Relaxed structures: Nb4N3

In Nb4N3, every Nb atom was replaced by V, Mo or Ta. Each began in the structure of Nb4N3, and the atoms and the lattice relaxed within its symmetry.

V4N3 (I4/mmm), relaxed in GAM (VASP):
{"group": "I4/mmm", "cell": {"a": 4.089, "c": 8.008}, "sites": [["N", "2a", 0, 0, 0], ["N", "4d", 0, 0.5, 0.25], ["V", "4c", 0, 0.5, 0], ["V", "4e", 0, 0, 0.2542]]}

V4N3 (I4/mmm), relaxed in r2SCAN+SOC (our DFT code):
{"group": "I4/mmm", "cell": {"a": 4.061, "c": 7.957}, "sites": [["N", "2a", 0, 0, 0], ["N", "4d", 0, 0.5, 0.25], ["V", "4c", 0, 0.5, 0], ["V", "4e", 0, 0, 0.2549]]}

V4N3 (I4/mmm), relaxed in HISS (our DFT code):
{"group": "I4/mmm", "cell": {"a": 4.011, "c": 7.856}, "sites": [["N", "2a", 0, 0, 0], ["N", "4d", 0, 0.5, 0.25], ["V", "4c", 0, 0.5, 0], ["V", "4e", 0, 0, 0.2784]]}

Mo4N3 (I4/mmm), unstable to distortion according to a learned potential, relaxed in AM05 (VASP):
{"group": "I4/mmm", "cell": {"a": 4.223, "c": 8.397}, "sites": [["Mo", "4c", 0, 0.5, 0], ["Mo", "4e", 0, 0, 0.2628], ["N", "2a", 0, 0, 0], ["N", "4d", 0, 0.5, 0.25]]}

Mo4N3 (I4/mmm), unstable to distortion according to a learned potential, relaxed in GAM (VASP):
{"group": "I4/mmm", "cell": {"a": 4.267, "c": 8.502}, "sites": [["Mo", "4c", 0, 0.5, 0], ["Mo", "4e", 0, 0, 0.2667], ["N", "2a", 0, 0, 0], ["N", "4d", 0, 0.5, 0.25]]}

Mo4N3 (I4/mmm), unstable to distortion according to a learned potential, relaxed in r2SCAN+SOC (our DFT code):
{"group": "I4/mmm", "cell": {"a": 4.262, "c": 8.443}, "sites": [["Mo", "4c", 0, 0.5, 0], ["Mo", "4e", 0, 0, 0.2702], ["N", "2a", 0, 0, 0], ["N", "4d", 0, 0.5, 0.25]]}

Mo4N3 (I4/mmm), unstable to distortion according to a learned potential, relaxed in HSE06 (our DFT code):
{"group": "I4/mmm", "cell": {"a": 4.236, "c": 8.345}, "sites": [["Mo", "4c", 0, 0.5, 0], ["Mo", "4e", 0, 0, 0.2703], ["N", "2a", 0, 0, 0], ["N", "4d", 0, 0.5, 0.25]]}

Mo4N3 (I4/mmm), unstable to distortion according to a learned potential, relaxed in HISS (our DFT code):
{"group": "I4/mmm", "cell": {"a": 4.232, "c": 8.284}, "sites": [["Mo", "4c", 0, 0.5, 0], ["Mo", "4e", 0, 0, 0.2726], ["N", "2a", 0, 0, 0], ["N", "4d", 0, 0.5, 0.25]]}

Ta4N3 (I4/mmm), relaxed in GAM (VASP):
{"group": "I4/mmm", "cell": {"a": 4.393, "c": 8.596}, "sites": [["N", "2a", 0, 0, 0], ["N", "4d", 0, 0.5, 0.25], ["Ta", "4c", 0, 0.5, 0], ["Ta", "4e", 0, 0, 0.2638]]}

Ta4N3 (I4/mmm), relaxed in r2SCAN+SOC (our DFT code):
{"group": "I4/mmm", "cell": {"a": 4.379, "c": 8.576}, "sites": [["N", "2a", 0, 0, 0], ["N", "4d", 0, 0.5, 0.25], ["Ta", "4c", 0, 0.5, 0], ["Ta", "4e", 0, 0, 0.2685]]}

Ta4N3 (I4/mmm), relaxed in HISS (our DFT code):
{"group": "I4/mmm", "cell": {"a": 4.36, "c": 8.521}, "sites": [["N", "2a", 0, 0, 0], ["N", "4d", 0, 0.5, 0.25], ["Ta", "4c", 0, 0.5, 0], ["Ta", "4e", 0, 0, 0.2706]]}

Mo4N3 (I4/mmm), held on the lattice of Nb4N3, relaxed in r2SCAN (our DFT code):
{"group": "I4/mmm", "cell": {"a": 4.396, "c": 8.615}, "sites": [["Mo", "4c", 0, 0.5, 0], ["Mo", "4e", 0, 0, 0.2704], ["N", "2a", 0, 0, 0], ["N", "4d", 0, 0.5, 0.25]]}

Mo4N3 (I4/mmm), held on the lattice of Nb4N3, relaxed in PBEsol (our DFT code):
{"group": "I4/mmm", "cell": {"a": 4.362, "c": 8.581}, "sites": [["Mo", "4c", 0, 0.5, 0], ["Mo", "4e", 0, 0, 0.2607], ["N", "2a", 0, 0, 0], ["N", "4d", 0, 0.5, 0.25]]}

Mo4N3 (I4/mmm), held on the lattice of Nb4N3, relaxed in GAM (VASP):
{"group": "I4/mmm", "cell": {"a": 4.405, "c": 8.636}, "sites": [["Mo", "4c", 0, 0.5, 0], ["Mo", "4e", 0, 0, 0.2661], ["N", "2a", 0, 0, 0], ["N", "4d", 0, 0.5, 0.25]]}

Mo4N3 (I4/mmm), held on the lattice of Nb4N3, relaxed in r2SCAN+SOC (our DFT code):
{"group": "I4/mmm", "cell": {"a": 4.396, "c": 8.614}, "sites": [["Mo", "4c", 0, 0.5, 0], ["Mo", "4e", 0, 0, 0.2705], ["N", "2a", 0, 0, 0], ["N", "4d", 0, 0.5, 0.25]]}

Mo4N3 (I4/mmm), held on the lattice of Nb4N3, relaxed in HSE06 (our DFT code):
{"group": "I4/mmm", "cell": {"a": 4.369, "c": 8.551}, "sites": [["Mo", "4c", 0, 0.5, 0], ["Mo", "4e", 0, 0, 0.2706], ["N", "2a", 0, 0, 0], ["N", "4d", 0, 0.5, 0.25]]}

Mo4N3 (I4/mmm), held on the lattice of Nb4N3, relaxed in HISS (our DFT code):
{"group": "I4/mmm", "cell": {"a": 4.363, "c": 8.52}, "sites": [["Mo", "4c", 0, 0.5, 0], ["Mo", "4e", 0, 0, 0.2731], ["N", "2a", 0, 0, 0], ["N", "4d", 0, 0.5, 0.25]]}
